Computed properties of SnGe4Se4Te (R3m)

The starting structure is that of Pb4SnS4Te (R3m), with Pb replaced by Ge and S replaced by Se.

Method
Structure relaxed by HSE06 in our DFT code. Relaxed separately: r2SCAN (our DFT code) and the machine-learned potential PET-MAD-S 1.6.

Computing times, on virtual CPUs of a shared AMD EPYC server
Method | k-points | One run
HSE06 (our DFT code) | 7×7×7 | 84 s on 16 CPUs
r2SCAN (our DFT code) | 7×7×7 | 1.8 min on 2 CPUs
LAK (VASP) | 7×7×7 | not given
HISS (our DFT code) | 4×4×4 | 1.7 min on 4 CPUs
PET-MAD-S 1.6 | n/a | under 1 s on 1 CPU
One run is the wall time to compute the 10-atom cell from scratch, at fixed geometry with those k-points, plus any analysis of its bands, orbitals and charges, which differs between methods. Semilocal runs correct the energies, forces and stresses of HISS (our DFT code) for a coarse k-mesh, and a single run's time leaves them out.

Spin-orbit coupling is left out of the properties listed below, though the crystal holds Te.

Structure
The crystal is trigonal (R3m). Its primitive cell in JSON:
{"lattice_angstrom": [[-4.0314, 0.0, 0.0], [2.0157, -3.4913, 0.0], [2.0157, 1.1638, 17.8137]], "species": ["Ge", "Ge", "Ge", "Ge", "Se", "Se", "Se", "Se", "Sn", "Te"], "fractional": [[0.0046, 0.0023, 0.0068], [0.7976, 0.3988, 0.1964], [0.591, 0.7955, 0.3866], [0.3843, 0.1922, 0.5765], [0.4156, 0.7078, 0.1234], [0.209, 0.1045, 0.3135], [0.0025, 0.5012, 0.5037], [0.7953, 0.8977, 0.693], [0.1861, 0.593, 0.7791], [0.614, 0.307, 0.921]]}

Sn has 3 Se at 2.79 Å.

Stability
The polar vibrations of monochalcogenides of Ge, Sn or Pb are sensitive to the pseudopotential, the basis and, with a narrow gap or none, the k-mesh. Under one functional, two programs can differ on them by tens of cm⁻¹, and even on whether the cell is stable, so a difference between methods needn't come from the functional. At 0 K, PBEsol in our DFT code finds no imaginary vibration at the zone centre.

Properties
Property | HSE06 | r2SCAN | PET-MAD-S 1.6
Band gap (eV) | 0.42 | 0.27 | n/a
Formation energy (eV/atom) | −0.182 | −0.174 | −0.176
Volume per atom (Å³) | 25.07 | 25.48 | 25.59
Bulk modulus (GPa) | n/a | n/a | 29
Shear modulus (GPa) | n/a | n/a | 21